In5GaAl2Sb8 (Imm2)

This crystal was modelled from Ga3AlSb4 (Pmm2; itself made from GaSb by substitution) by rearranging the Al and Ga atoms into a pattern of space group Amm2, then replacing 83.3% of the Ga by In in an ordered pattern.

We optimised the atoms and lattice with plane-wave LDA in VASP, keeping the symmetry. For comparison we relaxed it with the machine-learned potential PET-MAD-S 1.6.

Computing times, on virtual CPUs of a shared server
Method | k-points | One run
LDA (VASP) | 4×4×4 | 2.5 min on 4 CPUs
PET-MAD-S 1.6 | n/a | under 1 s on 1 CPU
One run is the wall time to compute the 16-atom cell from scratch, at fixed geometry with those k-points, plus any analysis of its bands, orbitals and charges, which differs between methods.

The crystal is orthorhombic (Imm2). Its primitive cell in extended XYZ format, in Å:
16
Lattice="-4.4716 4.472 6.3276 4.4716 -4.472 6.3276 4.4716 4.472 6.3276" pbc="T T T"
Al 0 0 6.333
Al 4.472 0 12.65
Ga 0 0 12.645
In 0 4.472 12.653
In 2.23 2.232 9.487
In 6.702 2.24 15.815
In -2.23 2.232 9.487
In 2.242 2.24 15.815
Sb 2.308 4.472 11.12
Sb 2.224 0 11.17
Sb 2.164 0 4.793
Sb 6.719 0 11.17
Sb 4.472 -2.319 7.85
Sb 4.472 2.319 7.85
Sb 0 2.238 7.808
Sb 4.472 2.234 14.136

Al has 4 Sb at 2.66 to 2.69 Å; In has 4 Sb at 2.77 to 2.80 Å; Ga has 4 Sb at 2.64 to 2.67 Å.

At 0 K, PET-MAD-S 1.6 finds no imaginary vibration at the zone centre. Its LDA energy of mixing from Ga3AlSb4 and In3AlSb4 in the Amm2 structure is +3 meV/atom.

Property | LDA | PET-MAD-S 1.6
Formation energy (eV/atom) | −0.093 | −0.230
Volume per atom (Å³) | 31.63 | 32.77
Bulk modulus (GPa) | n/a | 45

It has no band gap in LDA.